Relaxed structures: AgFe2SbTe4

Biaxial strain was applied to AgFe2SbTe4 in the (001) plane. Positive strain is tensile. Indices refer to the conventional cell of the ordered crystal (Aem2). On the tetragonal axes of the simpler crystal in which Fe and Ag aren't told apart, (001) is of the type {001}. The atoms and the rest of the lattice relaxed, so that the only stress is the imposed one.

AgFe2SbTe4 (Aem2), spin-polarized, relaxed in PBEsol:
{"group": "Aem2", "cell": {"a": 8.704, "b": 8.779, "c": 12.137}, "sites": [["Ag", "4a", 0, 0, 0.4993], ["Fe", "4b", 0.5, 0, 0.0003], ["Fe", "4c", 0.2654, 0.25, 0.7482], ["Sb", "4c", 0.2525, 0.25, 0.252], ["Te", "4c", 0.0292, 0.25, 0.631], ["Te", "4c", 0.4732, 0.25, 0.604], ["Te", "8d", 0.2668, 0.033, 0.8825]]}

AgFe2SbTe4 (Aem2), spin-polarized, relaxed in r2SCAN (doubtful: it relaxed to a cell whose proportions differ from the given one's by over 8%):
{"group": "Aem2", "cell": {"a": 9.305, "b": 8.668, "c": 12.562}, "sites": [["Ag", "4a", 0, 0, 0.0025], ["Fe", "4b", 0.5, 0, 0.4906], ["Fe", "4c", 0.2554, 0.25, 0.7494], ["Sb", "4c", 0.254, 0.25, 0.2434], ["Te", "4c", 0.0201, 0.25, 0.6419], ["Te", "4c", 0.4522, 0.25, 0.6048], ["Te", "8d", 0.2555, 0.018, 0.8837]]}

AgFe2SbTe4 (Aem2), -2.4% biaxial strain in the (001) plane, spin-polarized, relaxed in PBEsol:
{"group": "Aem2", "cell": {"a": 8.496, "b": 8.569, "c": 12.571}, "sites": [["Ag", "4a", 0, 0, 0.0009], ["Fe", "4b", 0.5, 0, 0.4988], ["Fe", "4c", 0.2655, 0.25, 0.7482], ["Sb", "4c", 0.2591, 0.25, 0.2518], ["Te", "4c", 0.0262, 0.25, 0.6337], ["Te", "4c", 0.469, 0.25, 0.603], ["Te", "8d", 0.2657, 0.0336, 0.8818]]}

AgFe2SbTe4 (Aem2), -2.4% biaxial strain in the (001) plane, spin-polarized, relaxed in r2SCAN (doubtful: it relaxed to a cell whose proportions differ from the given one's by over 8%):
{"group": "Aem2", "cell": {"a": 9.077, "b": 8.461, "c": 13.02}, "sites": [["Ag", "4a", 0, 0, 0.0036], ["Fe", "4b", 0.5, 0, 0.4897], ["Fe", "4c", 0.2526, 0.25, 0.748], ["Sb", "4c", 0.2623, 0.25, 0.2471], ["Te", "4c", 0.0124, 0.25, 0.6432], ["Te", "4c", 0.4446, 0.25, 0.6027], ["Te", "8d", 0.2538, 0.0202, 0.8829]]}

AgFe2SbTe4 (Aem2), -1.2% biaxial strain in the (001) plane, spin-polarized, relaxed in PBEsol:
{"group": "Aem2", "cell": {"a": 8.6, "b": 8.674, "c": 12.353}, "sites": [["Ag", "4a", 0, 0, 0.5], ["Fe", "4b", 0.5, 0, 0.4996], ["Fe", "4c", 0.2655, 0.25, 0.7482], ["Sb", "4c", 0.2554, 0.25, 0.2519], ["Te", "4c", 0.0279, 0.25, 0.6322], ["Te", "4c", 0.4714, 0.25, 0.6036], ["Te", "8d", 0.2664, 0.0333, 0.8822]]}

AgFe2SbTe4 (Aem2), -1.2% biaxial strain in the (001) plane, spin-polarized, relaxed in r2SCAN (doubtful: it relaxed to a cell whose proportions differ from the given one's by over 8%):
{"group": "Aem2", "cell": {"a": 9.188, "b": 8.565, "c": 12.804}, "sites": [["Ag", "4a", 0, 0, 0.0031], ["Fe", "4b", 0.5, 0, 0.4901], ["Fe", "4c", 0.2539, 0.25, 0.7486], ["Sb", "4c", 0.2581, 0.25, 0.2455], ["Te", "4c", 0.016, 0.25, 0.6426], ["Te", "4c", 0.448, 0.25, 0.6035], ["Te", "8d", 0.2546, 0.0193, 0.8833]]}

AgFe2SbTe4 (Aem2), +1.2% biaxial strain in the (001) plane, spin-polarized, relaxed in PBEsol:
{"group": "Aem2", "cell": {"a": 8.809, "b": 8.885, "c": 11.916}, "sites": [["Ag", "4a", 0, 0, 0.499], ["Fe", "4b", 0.5, 0, 0.0007], ["Fe", "4c", 0.2653, 0.25, 0.7482], ["Sb", "4c", 0.2503, 0.25, 0.2523], ["Te", "4c", 0.03, 0.25, 0.6301], ["Te", "4c", 0.4745, 0.25, 0.6041], ["Te", "8d", 0.267, 0.0326, 0.8828]]}

AgFe2SbTe4 (Aem2), +1.2% biaxial strain in the (001) plane, spin-polarized, relaxed in r2SCAN (doubtful: it relaxed to a cell whose proportions differ from the given one's by over 8%):
{"group": "Aem2", "cell": {"a": 9.412, "b": 8.774, "c": 12.328}, "sites": [["Ag", "4a", 0, 0, 0.0023], ["Fe", "4b", 0.5, 0, 0.4911], ["Fe", "4c", 0.2562, 0.25, 0.7501], ["Sb", "4c", 0.2511, 0.25, 0.2414], ["Te", "4c", 0.0227, 0.25, 0.6413], ["Te", "4c", 0.4551, 0.25, 0.6057], ["Te", "8d", 0.2563, 0.0169, 0.884]]}

AgFe2SbTe4 (Aem2), +2.4% biaxial strain in the (001) plane, spin-polarized, relaxed in PBEsol:
{"group": "Aem2", "cell": {"a": 8.913, "b": 8.991, "c": 11.693}, "sites": [["Ag", "4a", 0, 0, 0.4989], ["Fe", "4b", 0.5, 0, 0.001], ["Fe", "4c", 0.2651, 0.25, 0.7484], ["Sb", "4c", 0.2486, 0.25, 0.2523], ["Te", "4c", 0.0307, 0.25, 0.6293], ["Te", "4c", 0.4751, 0.25, 0.6041], ["Te", "8d", 0.2671, 0.0322, 0.883]]}

AgFe2SbTe4 (Aem2), +2.4% biaxial strain in the (001) plane, spin-polarized, relaxed in r2SCAN (doubtful: it relaxed to a cell whose proportions differ from the given one's by over 8%):
{"group": "Aem2", "cell": {"a": 9.523, "b": 8.878, "c": 12.078}, "sites": [["Ag", "4a", 0, 0, 0.0022], ["Fe", "4b", 0.5, 0, 0.4915], ["Fe", "4c", 0.257, 0.25, 0.7509], ["Sb", "4c", 0.2484, 0.25, 0.239], ["Te", "4c", 0.0252, 0.25, 0.6409], ["Te", "4c", 0.458, 0.25, 0.6068], ["Te", "8d", 0.2571, 0.0155, 0.8843]]}

AgFe2SbTe4 (Aem2), +2.4% biaxial strain in the (001) plane, other dimensions held, spin-polarized, relaxed in PBEsol:
{"group": "Aem2", "cell": {"a": 8.913, "b": 8.991, "c": 12.137}, "sites": [["Ag", "4a", 0, 0, 0.0007], ["Fe", "4b", 0.5, 0, 0.4989], ["Fe", "4c", 0.2642, 0.25, 0.7489], ["Sb", "4c", 0.2502, 0.25, 0.2514], ["Te", "4c", 0.0293, 0.25, 0.6307], ["Te", "4c", 0.4739, 0.25, 0.6048], ["Te", "8d", 0.2658, 0.0315, 0.8823]]}

AgFe2SbTe4 (Aem2), +2.4% biaxial strain in the (001) plane, other dimensions held, spin-polarized, relaxed in r2SCAN (doubtful: it relaxed to a cell whose proportions differ from the given one's by over 8%):
{"group": "Aem2", "cell": {"a": 9.523, "b": 8.878, "c": 12.57}, "sites": [["Ag", "4a", 0, 0, 0.0043], ["Fe", "4b", 0.5, 0, 0.4903], ["Fe", "4c", 0.2547, 0.25, 0.7485], ["Sb", "4c", 0.2508, 0.25, 0.2439], ["Te", "4c", 0.0197, 0.25, 0.6422], ["Te", "4c", 0.4539, 0.25, 0.6044], ["Te", "8d", 0.2556, 0.0174, 0.8832]]}
